Computed properties of LaAuZn2Sn (Imm2)

This crystal was modelled from LaAuZn2Ge (Imm2) by replacing Ge by Sn.

r2SCAN: meta-GGA DFT (our DFT code), gave the structure
PBEsol: plane-wave DFT (our DFT code), relaxed for itself

Computing times, on virtual CPUs of a shared AMD EPYC server
Method | k-points | One run
r2SCAN (our DFT code) | 9×9×9 | 81 s on 1 CPU
PBEsol (our DFT code) | 9×9×9 | 65 s on 1 CPU
r2SCAN-L (VASP) | 9×9×9 | not given
rSCAN (GPAW) | 9×9×9 | not given
HSE06 (our DFT code) | 7×7×7 | 66 s on 4 CPUs
One run is the wall time to compute the 5-atom cell from scratch, at fixed geometry with those k-points, plus any analysis of its bands, orbitals and charges, which differs between methods.

The plasma energy is the unscreened one, from the bands' slopes on the Fermi surface, which was sampled on a fine grid of its own, and not on the k-mesh. It is not the plasmon's energy, which is shifted by transitions between bands. Among metals that have been measured, Drude fits to optical data mostly come within 10% of such values for simple and noble metals. They are up to about 40% lower for transition metals and their compounds, and lower still for strongly correlated ones. The mean over directions is a root mean square. Spin-orbit coupling can matter with Au: in tests on metals with 5d elements, it lowered the plasma energy by 5% typically and 17% at most. The product ρλ of resistivity and mean free path follows from the Fermi surface alone, which was sampled on a fine grid of its own, and not on the k-mesh. It assumes one mean free path λ for all electrons, and gives neither ρ nor λ by itself. The smaller it is, the less resistivity a thin film's or wire's surfaces add. As a guide to real films it is rough: among metals that have been measured, fits to resistivity against thickness match it for some, and are larger for most, at times tenfold. The mean over directions is a harmonic one. Spin-orbit coupling can matter with Au: in tests on W and Pt, it raised ρλ by 10 to 25%.

The crystal is orthorhombic, Imm2 (No. 44), with a = 4.470 Å, b = 4.471 Å, c = 10.926 Å. Its sites are Zn 2a (0, 0, 0.3710), 2b (0, 1/2, 0.2577); Sn 2a (0, 0, 0.6109); La 2a (0, 0, 0.9897); Au 2b (1/2, 0, 0.2574).

Property | r2SCAN | PBEsol
Formation energy (eV/atom) | −0.572 | −0.532
Volume per atom (Å³) | 21.84 | 21.20
Drude plasma energy (mean over directions), in eV | 5.03 | 4.98
Resistivity times mean free path, ρλ (mean over directions), in 10⁻¹⁶ Ω m² | 15.8 | 15.3

It has no band gap in r2SCAN. It has none in HSE06 either.

At 0 K, PBEsol finds an imaginary vibration in a supercell of 135 atoms, which may only come from too few k-points.